Magnetic moments of Na4FeNi2O6 (C2/m)

The starting structure is that of K4Ni3O6 (C2/m), with the Ni on one of its sites replaced by Fe, and K replaced by Na.

VASP relaxed the atoms and the lattice in PBE+U, with PBE PAW potentials (O, Na_pv, Fe_pv, Ni_pv), a 520 eV cutoff, Gaussian smearing of 0.05 eV, U = 5.3 eV on Fe d, U = 6.2 eV on Ni d and 5×5×3 k-points along the computed cell's own vectors. r2SCAN was run once at that geometry, with no U, from the same starting spins. The spins are collinear and spin–orbit coupling is left out, so no moment has an orbital part. An atom's moment is the part within a sphere round it, so the atoms' moments needn't add up to the cell's. In a test, such moments on V to Ni lay typically 0.2 to 0.4 μB from measured ordered moments. In a test, a search of spin orders like the one below ended with antiparallel spins for three in four known antiferromagnets, and with parallel ones for seven in eight ferromagnets.

Computing times, on virtual CPUs of a shared Intel Xeon server
Method | k-points | Work | Runs | Total CPU time
PBE+U (VASP) | 5×5×3 | 1 cell of 13 atoms, relaxed | 18 | 25 h
r2SCAN (VASP) | 5×5×3 | 1 cell of 13 atoms, fixed geometry | 1 | 25 min
A total includes any relaxation, mostly from another method's geometry, and further runs for band edges, spin states, other properties or references, whose cells and meshes can differ.

A machine-learned potential finds that the relaxed structure, once disturbed, distorts and gains about 36 meV per atom or more. The PBE+U formation energy is against the pure elements, each relaxed by the same method but with no U on Fe or Ni. It includes the fitted corrections of Wang et al. (2021) that the Materials Project uses: −0.687 eV for each O, −2.256 eV for each Fe and −2.541 eV for each Ni. In a test on known compounds, such values lay typically 0.05 eV per atom from measured enthalpies, and over 0.18 in one case of ten. It doesn't show whether the crystal is stable against other compounds.

The crystal is monoclinic, C2/m (No. 12), with a = 7.879 Å, b = 5.734 Å, c = 7.799 Å, β = 90.4°. These and the sites are of the conventional cell, and the computed one has 13 atoms.

Element | Site | Position | Spin moment in PBE+U (μB) | Spin moment in r2SCAN (μB)
O | 8j | 0.0783, 0.2194, 0.1570 | 0.00 | 0.08
O | 4h | 0, 0.2143, 1/2 | 0.12 | 0.09
Na | 4i | 0.3391, 0, 0.6363 | 0.00 | 0.00
Na | 4i | 0.3540, 0, 0.1038 | 0.00 | 0.00
Fe | 2a | 0, 0, 0 | 2.95 | 2.73
Ni | 4i | 0.0400, 0, 0.3330 | 0.37 | 0.36

Net spin moment of the 13-atom cell: PBE+U gives 4.00 μB, r2SCAN gives 4.00 μB
Formation energy: PBE+U gives −1.379 eV/atom
Volume: PBE+U gives 13.55 Å³ per atom

In PBE+U the state given has parallel spins, and a gap at the computed k-points. Its spins started with sizes of 5 μB on Fe and 3 μB on Ni. The crystal was first relaxed from a start with parallel spins, and two other patterns of signs were then tried at that geometry. The first state is the one given. The nearest other had antiparallel spins that cancel, and lay within 1 meV per atom of Fe or Ni of it, above or below. So small a difference leaves the true order open. The relaxation kept the symmetry of the atoms and their starting spins. Any distortions of under 0.02 Å were then averaged out.